Trigonal LiGaSSe from first principles

LiGaSSe was derived from InGaSSe (P3m1; itself made from GaSe by substitution) by replacing In by Li.

The geometry is from PBE+D3(BJ) (GPAW, 550 eV cutoff) under symmetry constraints.

Computing times, on virtual CPUs of a shared Intel Xeon (Granite Rapids) server
Method | k-points | One run
PBE+D3(BJ) (GPAW) | 11×11×3 | 85 s on 2 CPUs
HSE06 (our DFT code) | 6×6×1 | not given
One run is the wall time to compute the 8-atom cell from scratch, at fixed geometry with those k-points, plus any analysis of its bands, orbitals and charges, which differs between methods.

An atom moved by 1.4 Å as the cell relaxed, so its bonds may not be those that it was built with. The cell's proportions changed by 25% as it relaxed. A machine-learned potential finds that this structure, once disturbed, distorts and gains at least 11 meV per atom. The density of states is a broadened average over interpolated bands, and can be 20% or more from the value at the Fermi level itself. The formation energy's elemental references include the S8 molecule.

Method | Formation energy (eV/atom) | Volume per atom (Å³) | Density of states at E_F (states/eV per atom)
PBE+D3(BJ) | −0.702 | 20.96 | 0.19

It has no band gap in PBE+D3(BJ), and the states at the Fermi level are mainly Se p and S p.

{"space_group": "P3m1 (No. 156)", "abc_angstrom": [3.866, 3.866, 12.953], "angles": [90, 90, 120], "sites": [["S", "1a", 0, 0, 0.1797], ["S", "1c", 0.6667, 0.3333, 0.439], ["Ga", "1b", 0.3333, 0.6667, 0.103], ["Ga", "1b", 0.3333, 0.6667, 0.9122], ["Se", "1a", 0, 0, 0.8248], ["Se", "1c", 0.6667, 0.3333, 0.6171], ["Li", "1a", 0, 0, 0.3671], ["Li", "1a", 0, 0, 0.5571]]}